Relaxed structures: Hg2SSe

One point defect at a time was put into Hg2SSe: Se-on-S antisite; Hg vacancy (next to 1 S and 3 Se); O interstitial. The perfect cell has 36 atoms. Its lattice was held, and the atoms relaxed.

A neutral Se-on-S antisite in Hg2SSe (P3m1), 36-atom cell, relaxed in PBE (VASP):
{"group": "R3m", "cell": {"a": 13.006, "c": 21.306}, "sites": [["Hg", "3a", 0, 0, 0.2187], ["Hg", "3a", 0, 0, 0.5526], ["Hg", "3a", 0, 0, 0.8892], ["Hg", "9b", 0.1041, 0.5521, 0.3907], ["Hg", "9b", 0.1107, 0.2213, 0.392], ["Hg", "9b", 0.111, 0.5555, 0.7265], ["Hg", "18c", 0.0008, 0.3334, 0.8847], ["S", "3a", 0, 0, 0.0966], ["S", "3a", 0, 0, 0.4302], ["S", "18c", 0.0013, 0.3338, 0.0963], ["Se", "3a", 0, 0, 0.7629], ["Se", "9b", 0.1098, 0.5549, 0.599], ["Se", "9b", 0.1099, 0.555, 0.2634], ["Se", "9b", 0.111, 0.5555, 0.9311]]}

A neutral Hg vacancy (next to 1 S and 3 Se) in Hg2SSe (P3m1), 36-atom cell, relaxed in PBE (VASP):
{"group": "R3m", "cell": {"a": 13.006, "c": 21.306}, "sites": [["Hg", "3a", 0, 0, 0.2163], ["Hg", "3a", 0, 0, 0.8835], ["Hg", "9b", 0.1049, 0.2097, 0.3926], ["Hg", "9b", 0.1057, 0.5529, 0.7293], ["Hg", "9b", 0.1104, 0.5552, 0.3859], ["Hg", "18c", 0.0035, 0.3438, 0.2205], ["S", "3a", 0, 0, 0.0949], ["S", "3a", 0, 0, 0.4374], ["S", "3a", 0, 0, 0.7631], ["S", "18c", 0.0025, 0.3345, 0.4302], ["Se", "9b", 0.0999, 0.1997, 0.5942], ["Se", "9b", 0.1103, 0.5552, 0.9304], ["Se", "9b", 0.1104, 0.5552, 0.5986]]}

A neutral O interstitial in Hg2SSe (P3m1), 36-atom cell, relaxed in PBE (VASP):
37
Lattice="6.5032 3.7546 -7.1021 6.5032 -3.7546 7.1021 0 -7.5092 -7.1021" pbc="T T T"
Hg 6.544 -3.784 -10.656
Se 6.382 -3.754 -7.957
Hg 6.53 -6.281 -7.036
Hg 8.568 -2.583 -6.981
Hg 6.434 1.284 -7.015
Hg 10.869 -6.339 -6.949
Hg 2.113 -6.074 -6.933
Hg 4.143 -2.559 -6.933
S 2.236 -6.347 -4.378
S 6.575 -6.307 -4.422
S 10.881 -6.286 -4.381
S 4.441 -2.529 -4.378
S 8.721 -2.501 -4.412
S 6.508 1.241 -4.409
Hg 4.431 -7.59 -3.732
Hg 6.615 -3.808 -3.732
Hg 10.913 -3.762 -3.586
Hg 4.375 -0.032 -3.554
Hg 8.658 0 -3.63
Hg 8.778 -7.579 -3.528
Hg 2.663 -4.048 -3.268
Se 4.15 -7.643 -0.998
Se 6.52 -3.538 -0.998
Se 8.461 -7.395 -0.877
Se 10.843 -3.815 -0.877
Se 8.688 -0.017 -0.899
Se 4.268 0.094 -0.855
Se 2.188 -3.774 -0.731
Hg 6.069 -6.014 -0.369
Hg 4.346 -2.385 0.121
Hg 8.75 -2.5 0.153
O 7.617 -6.908 2.278
S 6.27 -6.131 2.336
S 4.352 -2.558 2.69
S 8.71 -2.536 2.721
Hg 6.54 -3.826 3.516
Se 6.551 -3.74 6.225
